Relaxed structures: Ba6PN2

Films of Ba6PN2 with (010) faces were cut to different thicknesses. Each has the bulk's composition, and bare surfaces. Indices refer to the conventional cell of the ordered crystal (C2/m). The in-plane lattice was held at the bulk's, and all atoms relaxed.

Ba6PN2 (C2/m), relaxed in PBEsol (doubtful: it relaxed to a cell whose proportions differ from the given one's by over 8%):
{"group": "C2/m", "cell": {"a": 19.027, "b": 4.125, "c": 9.219, "beta": 109.78}, "sites": [["Ba", "4i", 0.0185, 0.5, 0.253], ["Ba", "4i", 0.17, 0, 0.1365], ["Ba", "4i", 0.1786, 0, 0.5435], ["N", "4i", 0.1737, 0.5, 0.3418], ["P", "2a", 0, 0, 0]]}

The (010) surface of Ba6PN2 (C2/m), 4.1 Å film, relaxed in r2SCAN:
18
Lattice="18.4967 0.0411 0 -1.4191 9.3047 0 0 0 15.0625" pbc="T T F"
Ba 5.632 4.183 6.057
Ba 11.445 5.163 6.057
Ba 13.107 1.175 6.212
Ba 3.97 8.171 6.212
P 8.539 4.673 6.621
Ba 17.276 2.258 6.861
Ba -0.199 7.088 6.861
N 12.003 3.117 7.325
N 5.075 6.229 7.325
N 15.033 1.597 7.737
N 2.045 7.749 7.737
Ba 9.759 2.456 8.202
Ba 7.318 6.889 8.202
P 0 0 8.442
Ba 13.928 3.539 8.85
Ba 3.149 5.807 8.85
Ba 2.907 0.49 9.005
Ba 14.171 8.855 9.005

The (010) surface of Ba6PN2 (C2/m), 4.1 Å film, relaxed in PBEsol:
18
Lattice="18.122 -0.0022 0 -1.4117 9.1084 0 0 0 15.0625" pbc="T T F"
Ba 5.49 4.049 6.097
Ba 11.22 5.057 6.097
Ba 12.806 1.119 6.205
Ba 3.904 7.987 6.205
P 8.355 4.553 6.668
Ba 16.925 2.169 6.802
Ba -0.214 6.937 6.802
N 11.753 3.031 7.356
N 4.957 6.075 7.356
N 14.724 1.52 7.706
N 1.986 7.586 7.706
Ba 9.552 2.381 8.26
Ba 7.158 6.725 8.26
P 0 0 8.394
Ba 13.671 3.432 8.858
Ba 3.039 5.674 8.858
Ba 2.865 0.504 8.965
Ba 13.845 8.602 8.965

The (010) surface of Ba6PN2 (C2/m), 6.2 Å film, relaxed in r2SCAN:
27
Lattice="18.4967 0.0411 0 -1.4191 9.3047 0 0 0 17.1249" pbc="T T F"
Ba 13.518 1.499 5.251
Ba 3.56 7.847 5.251
Ba 17.54 2.163 6.348
Ba -0.462 7.183 6.348
P 8.539 4.673 6.405
Ba 5.755 3.574 6.485
Ba 11.323 5.772 6.485
N 15.177 1.837 6.798
N 1.901 7.509 6.798
P 0 0 8.562
Ba 3.238 0.114 8.562
Ba 9.896 2.906 8.562
Ba 14.462 3.76 8.562
N 11.94 4.553 8.562
N 5.138 4.793 8.562
Ba 2.615 5.586 8.562
Ba 7.182 6.44 8.562
Ba 13.84 9.232 8.562
N 15.177 1.837 10.327
N 1.901 7.509 10.327
Ba 5.755 3.574 10.64
Ba 11.323 5.772 10.64
P 8.539 4.673 10.72
Ba 17.54 2.163 10.777
Ba -0.462 7.183 10.777
Ba 13.518 1.499 11.874
Ba 3.56 7.847 11.874

The (010) surface of Ba6PN2 (C2/m), 6.2 Å film, relaxed in PBEsol:
27
Lattice="18.122 -0.0022 0 -1.4117 9.1084 0 0 0 17.1249" pbc="T T F"
Ba 13.238 1.454 5.275
Ba 3.472 7.652 5.275
Ba 17.216 2.09 6.381
Ba -0.506 7.016 6.381
Ba 5.608 3.465 6.497
P 8.355 4.553 6.463
Ba 11.103 5.641 6.497
N 14.879 1.766 6.837
N 1.832 7.34 6.837
P 0 0 8.562
Ba 3.195 0.125 8.562
Ba 9.712 2.794 8.562
Ba 14.182 3.67 8.562
N 11.686 4.459 8.562
N 5.024 4.647 8.562
Ba 2.528 5.436 8.562
Ba 6.999 6.312 8.562
Ba 13.516 8.981 8.562
N 14.879 1.766 10.288
N 1.832 7.34 10.288
Ba 5.608 3.465 10.627
Ba 11.103 5.641 10.627
Ba 17.216 2.09 10.744
P 8.355 4.553 10.662
Ba -0.506 7.016 10.744
Ba 13.238 1.454 11.85
Ba 3.472 7.652 11.85

The (010) surface of Ba6PN2 (C2/m), 8.2 Å film, relaxed in r2SCAN:
36
Lattice="18.4967 0.0411 0 -1.4191 9.3047 0 0 0 19.1874" pbc="T T F"
Ba 17.163 2.058 6.253
Ba 5.599 4.123 6.338
Ba 11.478 5.223 6.338
Ba -0.085 7.288 6.253
Ba 12.778 1.511 6.358
Ba 4.3 7.835 6.358
P 8.539 4.673 6.463
N 15.027 1.678 7.393
N 2.051 7.668 7.393
N 11.997 3.376 8.037
N 5.081 5.97 8.037
P 0 0 8.213
Ba 9.389 2.628 8.5
Ba 7.688 6.718 8.5
Ba 3.003 0.423 8.782
Ba 14.521 3.661 8.801
Ba 2.556 5.684 8.801
Ba 14.074 8.922 8.782
Ba 12.514 1.053 10.386
Ba 5.536 4.25 10.406
Ba 11.542 5.096 10.406
Ba 4.563 8.293 10.386
Ba 17.646 2.086 10.687
Ba -0.569 7.26 10.687
P 8.539 4.673 10.975
N 15.039 1.338 11.15
N 2.039 8.008 11.15
N 12.009 3.036 11.795
N 5.069 6.31 11.795
P 0 0 12.725
Ba 2.939 0.55 12.85
Ba 14.258 3.203 12.83
Ba 2.82 6.142 12.83
Ba 14.138 8.796 12.85
Ba 9.873 2.656 12.934
Ba 7.205 6.689 12.934

The (010) surface of Ba6PN2 (C2/m), 8.2 Å film, relaxed in PBEsol:
36
Lattice="18.122 -0.0022 0 -1.4117 9.1084 0 0 0 19.1874" pbc="T T F"
Ba 16.797 1.971 6.273
Ba -0.087 7.135 6.273
Ba 12.482 1.389 6.422
Ba 5.449 4.062 6.388
Ba 11.261 5.045 6.388
Ba 4.228 7.717 6.422
P 8.355 4.553 6.61
N 14.713 1.572 7.456
N 1.997 7.534 7.456
N 11.739 3.232 8.081
N 4.971 5.874 8.081
P 0 0 8.186
Ba 9.177 2.507 8.589
Ba 7.533 6.599 8.589
Ba 2.937 0.455 8.817
Ba 14.231 3.548 8.84
Ba 2.479 5.558 8.84
Ba 13.773 8.651 8.817
Ba 12.246 1.003 10.347
Ba 4.464 8.103 10.347
Ba 5.418 4.098 10.37
Ba 11.292 5.008 10.37
Ba 17.3 2.044 10.599
Ba -0.59 7.062 10.599
P 8.355 4.553 11.001
N 14.738 1.319 11.107
N 1.972 7.787 11.107
N 11.764 2.979 11.731
N 4.946 6.127 11.731
P 0 0 12.577
Ba 2.906 0.491 12.799
Ba 13.995 3.162 12.766
Ba 2.715 5.944 12.766
Ba 13.804 8.615 12.799
Ba 9.68 2.58 12.914
Ba 7.031 6.526 12.914
